Relaxed structures: Pt4Ag

Films of Pt4Ag with (10-11) faces were cut to different thicknesses. Each has the bulk's composition, and bare surfaces. Indices refer to the conventional cell of the ordered crystal (R-3m). On the cubic axes of the simpler crystal in which Ag and Pt aren't told apart, (10-11) is of the type {733}. The in-plane lattice was held at the bulk's, and all atoms relaxed.

The (10-11) surface of Pt4Ag (R-3m), 4.8 Å film, relaxed in r2SCAN:
10
Lattice="2.7727 0 0 -1.3863 11.7233 0 0 0 17.3002" pbc="T T F"
Ag 1.386 0.292 6.901
Pt 0 5.103 7.272
Pt 0 2.589 7.563
Pt 1.386 7.25 7.685
Pt 1.386 9.826 7.712
Pt 1.386 1.397 9.588
Pt 1.386 3.974 9.615
Pt 0 8.634 9.737
Pt 0 6.12 10.028
Ag 1.386 10.931 10.399

The (10-11) surface of Pt4Ag (R-3m), 4.8 Å film, relaxed in PBEsol:
10
Lattice="2.7617 0 0 -1.3809 11.5823 0 0 0 17.3002" pbc="T T F"
Pt 1.381 9.521 7.145
Ag 1.381 0.216 7.342
Pt 0 4.85 7.283
Pt 1.381 6.996 7.597
Pt 0 2.437 7.984
Pt 0 8.652 9.316
Pt 1.381 4.092 9.703
Pt 0 6.239 10.017
Ag 1.381 10.872 9.958
Pt 1.381 1.568 10.156

The (10-11) surface of Pt4Ag (R-3m), 7.2 Å film, relaxed in r2SCAN:
15
Lattice="2.7727 0 0 -1.3863 11.7233 0 0 0 19.6861" pbc="T T F"
Pt 0 5.274 6.858
Ag 1.386 0.443 7.246
Pt 1.386 9.8 7.492
Pt 0 2.776 7.725
Pt 1.386 7.212 8.016
Pt 1.386 4.636 9.145
Pt 0 8.98 9.678
Ag 1.386 11.39 9.843
Pt 1.386 2.077 10.008
Pt 0 6.42 10.541
Pt 0 3.845 11.67
Pt 1.386 8.281 11.961
Pt 0 1.256 12.194
Ag 0 10.614 12.441
Pt 1.386 5.783 12.828

The (10-11) surface of Pt4Ag (R-3m), 7.2 Å film, relaxed in PBEsol:
15
Lattice="2.7617 0 0 -1.3809 11.5823 0 0 0 19.6861" pbc="T T F"
Pt 1.381 9.439 6.953
Pt 0 4.805 7.067
Ag 1.381 0.192 7.308
Pt 1.381 6.926 7.849
Pt 0 2.396 8.187
Pt 0 8.973 9.174
Pt 1.381 4.422 9.367
Ag 1.381 11.253 9.843
Pt 0 6.501 10.319
Pt 1.381 1.951 10.512
Pt 1.381 8.528 11.499
Pt 0 3.998 11.837
Ag 0 10.732 12.378
Pt 1.381 6.119 12.619
Pt 0 1.485 12.733

The (10-11) surface of Pt4Ag (R-3m), 9.5 Å film, relaxed in r2SCAN:
20
Lattice="2.7727 0 0 -1.3863 11.7233 0 0 0 22.072" pbc="T T F"
Pt 1.386 9.591 6.721
Ag 1.386 0.249 7.193
Pt 0 4.829 7.288
Pt 1.386 7.063 7.698
Pt 0 2.37 8.403
Pt 0 9.191 8.952
Pt 1.386 4.449 9.565
Ag 1.386 11.486 9.745
Pt 0 6.714 10.182
Pt 1.386 1.943 10.809
Pt 1.386 8.947 11.263
Pt 0 4.177 11.89
Ag 0 11.127 12.327
Pt 1.386 6.441 12.507
Pt 0 1.699 13.119
Pt 0 8.52 13.669
Pt 1.386 3.827 14.374
Pt 0 6.061 14.784
Ag 1.386 10.642 14.879
Pt 1.386 1.299 15.351

The (10-11) surface of Pt4Ag (R-3m), 9.5 Å film, relaxed in PBEsol:
20
Lattice="2.7617 0 0 -1.3809 11.5823 0 0 0 22.072" pbc="T T F"
Pt 1.381 9.412 6.742
Pt 0 4.727 7.241
Ag 1.381 0.17 7.252
Pt 1.381 6.929 7.767
Pt 0 2.3 8.391
Pt 0 9.05 8.973
Pt 1.381 4.388 9.515
Ag 1.381 11.326 9.767
Pt 0 6.616 10.232
Pt 1.381 1.926 10.785
Pt 1.381 8.833 11.287
Pt 0 4.143 11.84
Ag 0 11.016 12.305
Pt 1.381 6.371 12.557
Pt 0 1.709 13.099
Pt 0 8.46 13.681
Pt 1.381 3.83 14.305
Pt 0 6.033 14.831
Ag 1.381 10.589 14.82
Pt 1.381 1.347 15.33
